Relaxed structures: TiV3O8

In TiV3O8, every Ti atom was replaced by Ru or Hf. Each began in the structure of TiV3O8, and the atoms and the lattice relaxed within its symmetry.

HfV3O8 (Pmmm), held on the lattice of TiV3O8, spin-polarized, relaxed in PBEsol (VASP):
{"group": "Pmmm", "cell": {"a": 2.846, "b": 6.426, "c": 6.46}, "sites": [["Hf", "1g", 0, 0.5, 0.5], ["O", "2o", 0.5, 0.2, 0], ["O", "2p", 0.5, 0.2864, 0.5], ["O", "2q", 0, 0, 0.2995], ["O", "2r", 0, 0.5, 0.1887], ["V", "1a", 0, 0, 0], ["V", "1d", 0.5, 0, 0.5], ["V", "1f", 0.5, 0.5, 0]]}
